Relaxed structures: Ge5Si4C

One point defect at a time was put into Ge5Si4C: Si vacancy (site 3 of 4); Si interstitial. The perfect cell has 30 atoms. Its lattice was held, and the atoms relaxed.

Ge5Si4C (Cm), relaxed in r2SCAN:
{"group": "Cm", "cell": {"a": 6.572, "b": 3.794, "c": 15.738, "beta": 98.0}, "sites": [["C", "2a", 0.001, 0.5, 0.503], ["Ge", "2a", 0.044, 0.5, 0.6324], ["Ge", "2a", 0.1054, 0, 0.3159], ["Ge", "2a", 0.2525, 0.5, 0.2571], ["Ge", "2a", 0.2976, 0, 0.8929], ["Ge", "2a", 0.3499, 0, 0.0498], ["Si", "2a", 0.1562, 0, 0.4685], ["Si", "2a", 0.2014, 0.5, 0.104], ["Si", "2a", 0.3959, 0.5, 0.6881], ["Si", "2a", 0.4461, 0.5, 0.8383]]}

Ge5Si4C (Cm), relaxed in PBEsol:
{"group": "Cm", "cell": {"a": 6.554, "b": 3.784, "c": 15.744, "beta": 97.98}, "sites": [["C", "2a", 0.0008, 0.5, 0.5023], ["Ge", "2a", 0.0437, 0.5, 0.6314], ["Ge", "2a", 0.1058, 0, 0.3171], ["Ge", "2a", 0.2525, 0.5, 0.2572], ["Ge", "2a", 0.2976, 0, 0.8928], ["Ge", "2a", 0.3498, 0, 0.0495], ["Si", "2a", 0.1566, 0, 0.4698], ["Si", "2a", 0.2015, 0.5, 0.1044], ["Si", "2a", 0.3959, 0.5, 0.6878], ["Si", "2a", 0.4459, 0.5, 0.8376]]}

A neutral Si vacancy (site 3 of 4) in Ge5Si4C (Cm), 30-atom cell, relaxed in r2SCAN:
29
Lattice="-5.6913 -3.2858 0 5.6913 -3.2858 0 1.8971 1.0953 15.5845" pbc="T T T"
Ge 0 -4.375 0.762
Ge -1.902 -1.098 0.798
Ge 1.903 -1.098 0.762
Si -3.809 -2.199 1.649
Si 0.005 -2.181 1.65
Si 3.805 -2.191 1.65
Ge -3.915 -2.26 4.051
Ge 3.911 -2.255 4.051
Ge 0.003 -2.057 4.051
Ge -1.897 -3.284 4.923
Ge 1.899 -3.287 4.923
Ge -0.003 -0.002 5.434
Si -1.897 -3.286 7.348
Si 1.897 -3.286 7.348
C 0 -3.607 7.897
C -2.568 -1.483 7.898
C 2.568 -1.482 7.897
Ge 0.001 -4.37 9.686
Ge -1.908 -1.102 9.688
Ge 1.907 -1.1 9.686
Si -3.806 -2.198 10.644
Si 0 -2.177 10.64
Si 3.806 -2.197 10.64
Si -3.811 -2.2 13.014
Si 0 -2.171 13.005
Si 3.811 -2.2 13.005
Ge -1.894 -3.288 13.869
Ge 1.897 -3.282 13.869
Ge -0.003 -0.002 13.922

A neutral Si vacancy (site 3 of 4) in Ge5Si4C (Cm), 30-atom cell, relaxed in PBEsol:
29
Lattice="-5.6762 -3.2772 0 5.6762 -3.2772 0 1.8921 1.0924 15.5916" pbc="T T T"
Ge 0 -4.36 0.759
Ge -1.901 -1.098 0.804
Ge 1.9 -1.097 0.759
Si -3.806 -2.197 1.665
Si 0.007 -2.172 1.665
Si 3.798 -2.185 1.665
Ge -3.942 -2.276 4.067
Ge 3.937 -2.267 4.065
Ge 0.005 -2.011 4.065
Ge -1.892 -3.274 4.926
Ge 1.895 -3.279 4.926
Ge -0.005 -0.003 5.549
Si -1.891 -3.276 7.357
Si 1.894 -3.277 7.357
C 0.002 -3.584 7.886
C -2.57 -1.484 7.886
C 2.573 -1.483 7.886
Ge 0.002 -4.368 9.663
Ge -1.898 -1.096 9.666
Ge 1.894 -1.092 9.663
Si -3.791 -2.189 10.641
Si 0 -2.176 10.629
Si 3.792 -2.189 10.629
Si -3.804 -2.196 13.01
Si 0 -2.162 12.993
Si 3.804 -2.196 12.993
Ge -1.887 -3.281 13.872
Ge 1.892 -3.271 13.872
Ge -0.007 -0.004 13.935

A neutral Si interstitial in Ge5Si4C (Cm), 30-atom cell, relaxed in r2SCAN:
31
Lattice="-5.6913 -3.2858 0 5.6913 -3.2858 0 1.8971 1.0953 15.5845" pbc="T T T"
Ge -0.034 -4.251 0.799
Ge -3.757 -4.245 0.806
Ge 3.79 -4.192 0.803
Si 1.894 -5.313 1.57
Si 0.002 -2.028 1.559
Si 3.795 -2.027 1.777
Ge 1.866 -5.221 3.906
Ge 0.028 -1.936 3.898
Ge 3.793 -1.953 4.244
Ge -1.897 -2.888 4.909
Ge 1.795 -3.094 4.958
Ge 5.789 -3.096 4.959
C -1.893 -2.481 6.776
Si 1.551 -3.184 7.332
Si 0.344 0.102 7.333
Si -1.898 -4.114 7.439
Si 3.794 -4.188 7.648
C 0.088 -4.554 7.889
C 1.81 -1.267 7.88
Ge 0.02 -4.476 9.929
Ge 1.88 -1.189 9.917
Ge -1.897 -1.177 9.99
Si -3.785 -2.28 10.794
Si -0.003 -2.272 10.789
Si 3.791 -2.257 10.787
Si 1.898 -5.464 13.121
Si 0.009 -2.161 13.115
Si 3.785 -2.151 13.118
Ge 1.887 -3.26 13.95
Ge -1.878 -3.247 13.96
Ge 5.684 -3.234 13.952

A neutral Si interstitial in Ge5Si4C (Cm), 30-atom cell, relaxed in PBEsol:
31
Lattice="-5.6762 -3.2772 0 5.6762 -3.2772 0 1.8921 1.0924 15.5916" pbc="T T T"
Ge -3.735 -4.237 0.808
Ge -0.046 -4.243 0.796
Ge 3.779 -4.166 0.798
Si 0.001 -2.021 1.549
Si 1.889 -5.296 1.564
Si 3.786 -2.022 1.815
Ge 1.855 -5.203 3.898
Ge 0.032 -1.926 3.887
Ge 3.783 -1.946 4.287
Ge -1.892 -2.868 4.924
Ge 1.78 -3.09 4.986
Ge 5.781 -3.093 4.987
C -1.886 -2.485 6.792
Si -1.893 -4.157 7.422
Si 1.517 -3.182 7.356
Si 0.371 0.095 7.357
Si 3.783 -4.155 7.629
C 0.097 -4.547 7.893
C 1.796 -1.268 7.881
Ge 0.021 -4.462 9.924
Ge 1.876 -1.183 9.908
Ge -1.892 -1.17 9.974
Si -3.771 -2.274 10.794
Si -0.004 -2.264 10.787
Si 3.78 -2.249 10.783
Si 1.897 -5.448 13.117
Si 0.009 -2.148 13.109
Si 3.772 -2.139 13.112
Ge 1.88 -3.251 13.953
Ge -1.869 -3.236 13.969
Ge 5.667 -3.219 13.954
